Relaxed structures: CoNi4Cu5

Films of CoNi4Cu5 were cut with (100) or (110) faces. Each has the bulk's composition, and bare surfaces. Indices refer to the conventional cell of the ordered crystal (C2/m). The in-plane lattice was held at the bulk's, and all atoms relaxed.

CoNi4Cu5 (C2/m), spin-polarized, relaxed in PBEsol:
{"group": "C2/m", "cell": {"a": 12.687, "b": 3.5, "c": 4.986, "beta": 102.1}, "sites": [["Co", "2a", 0, 0, 0], ["Cu", "2c", 0, 0, 0.5], ["Cu", "4i", 0.101, 0.5, 0.7953], ["Cu", "4i", 0.2015, 0, 0.5985], ["Ni", "4i", 0.0982, 0.5, 0.2872], ["Ni", "4i", 0.1977, 0, 0.095]]}

The (100) surface of CoNi4Cu5 (C2/m), 12.4 Å film, spin-polarized, relaxed in PBEsol:
20
Lattice="3.5001 0 0 0 4.9857 0 0 0 24.2025" pbc="T T F"
Cu 1.75 3.775 6.546
Ni 1.75 1.317 6.679
Cu 0 0.036 7.717
Ni 0 2.519 7.754
Co 1.75 1.33 8.999
Cu 1.75 3.826 9.004
Ni 0 0.161 10.218
Cu 0 2.62 10.252
Ni 1.75 1.381 11.455
Cu 1.75 3.868 11.497
Cu 0 0.12 12.706
Ni 0 2.608 12.748
Cu 1.75 1.369 13.95
Ni 1.75 3.828 13.984
Cu 0 0.162 15.199
Co 0 2.659 15.204
Ni 1.75 1.469 16.449
Cu 1.75 3.953 16.485
Ni 0 2.672 17.524
Cu 0 0.214 17.657

The (110) surface of CoNi4Cu5 (C2/m), 10.1 Å film, spin-polarized, relaxed in PBEsol:
30
Lattice="4.9857 0 0 -1.3296 6.4446 0 0 0 22.4443" pbc="T T F"
Cu -0.025 5.666 6.579
Ni 2.502 5.79 6.668
Cu 2.435 3.39 7.179
Ni -0.047 3.264 7.27
Co -0.017 0.961 7.83
Cu 2.464 1.02 7.758
Ni 3.718 4.992 8.541
Cu 1.206 4.992 8.554
Ni 1.167 2.596 9.206
Cu 3.673 2.613 9.204
Ni 3.82 0.259 9.838
Cu 1.297 0.228 9.858
Ni -0.052 4.256 10.58
Cu 2.446 4.301 10.562
Co 0 1.901 11.222
Cu 2.493 1.901 11.222
Cu 1.21 5.945 11.882
Ni 3.708 5.991 11.864
Ni 1.166 3.543 12.606
Cu 3.688 3.574 12.587
Cu 1.312 1.189 13.24
Ni 3.818 1.206 13.239
Ni -0.062 5.254 13.903
Cu 2.45 5.254 13.891
Co 0.017 2.841 14.614
Cu 2.521 2.782 14.686
Ni 0.047 0.538 15.174
Cu 2.55 0.412 15.265
Ni 1.154 4.457 15.777
Cu 3.682 4.581 15.865

The (110) surface of CoNi4Cu5 (C2/m), 10.1 Å film, spin-polarized, relaxed in r2SCAN:
30
Lattice="4.9858 -0.0542 0 -1.3996 6.4642 0 0 0 22.4443" pbc="T T F"
Cu -0.103 5.633 6.503
Ni 2.424 5.688 6.586
Cu 2.35 3.302 7.137
Ni -0.126 3.265 7.222
Cu 2.471 0.934 7.721
Co -0.019 0.937 7.755
Ni 3.632 4.945 8.486
Cu 1.135 4.962 8.514
Ni 1.106 2.558 9.164
Cu 3.607 2.566 9.174
Cu 1.312 0.186 9.84
Ni 3.827 0.208 9.83
Cu 2.379 4.274 10.548
Ni -0.121 4.257 10.563
Co -0.021 1.902 11.222
Cu 2.472 1.875 11.222
Cu 1.166 5.941 11.896
Ni 3.666 5.958 11.881
Ni 1.118 3.543 12.614
Cu 3.632 3.565 12.604
Cu 1.338 1.185 13.27
Ni 3.839 1.193 13.281
Cu 2.41 5.253 13.93
Ni -0.087 5.27 13.958
Cu 2.474 2.816 14.723
Co -0.023 2.868 14.689
Ni 0.085 0.54 15.222
Cu 2.595 0.449 15.307
Ni 1.121 4.527 15.859
Cu 3.648 4.582 15.941
